Relaxed structures: Nb3WO8

In Nb3WO8, every Nb atom was replaced by V or Ta. Each began in the structure of Nb3WO8, and the atoms and the lattice relaxed within its symmetry.

Ta3WO8 (Cmmm), relaxed in r2SCAN (VASP):
{"group": "Cmmm", "cell": {"a": 7.021, "b": 7.04, "c": 5.638}, "sites": [["O", "4g", 0.2193, 0.5, 0], ["O", "4h", 0.2145, 0.5, 0.5], ["O", "8n", 0, 0.2149, 0.2486], ["Ta", "2d", 0, 0, 0.5], ["Ta", "4l", 0, 0.5, 0.247], ["W", "2a", 0, 0, 0]]}

Ta3WO8 (Cmmm), relaxed in PBEsol (Quantum ESPRESSO):
{"group": "Cmmm", "cell": {"a": 6.997, "b": 7.02, "c": 5.62}, "sites": [["O", "4g", 0.2174, 0.5, 0], ["O", "4h", 0.2136, 0.5, 0.5], ["O", "8n", 0, 0.2137, 0.2471], ["Ta", "2d", 0, 0, 0.5], ["Ta", "4l", 0, 0.5, 0.2476], ["W", "2a", 0, 0, 0]]}

V3WO8 (Cmmm), held on the lattice of Nb3WO8, spin-polarized, relaxed in r2SCAN (VASP):
{"group": "Cmmm", "cell": {"a": 6.987, "b": 7.018, "c": 5.697}, "sites": [["O", "4g", 0.2052, 0.5, 0], ["O", "4h", 0.1937, 0.5, 0.5], ["O", "8n", 0, 0.1934, 0.2408], ["V", "2d", 0, 0, 0.5], ["V", "4l", 0, 0.5, 0.2579], ["W", "2a", 0, 0, 0]]}

V3WO8 (Cmmm), held on the lattice of Nb3WO8, spin-polarized, relaxed in PBEsol (Quantum ESPRESSO):
{"group": "Cmmm", "cell": {"a": 6.978, "b": 7.001, "c": 5.643}, "sites": [["O", "4g", 0.2052, 0.5, 0], ["O", "4h", 0.1917, 0.5, 0.5], ["O", "8n", 0, 0.1959, 0.2456], ["V", "2d", 0, 0, 0.5], ["V", "4l", 0, 0.5, 0.2579], ["W", "2a", 0, 0, 0]]}
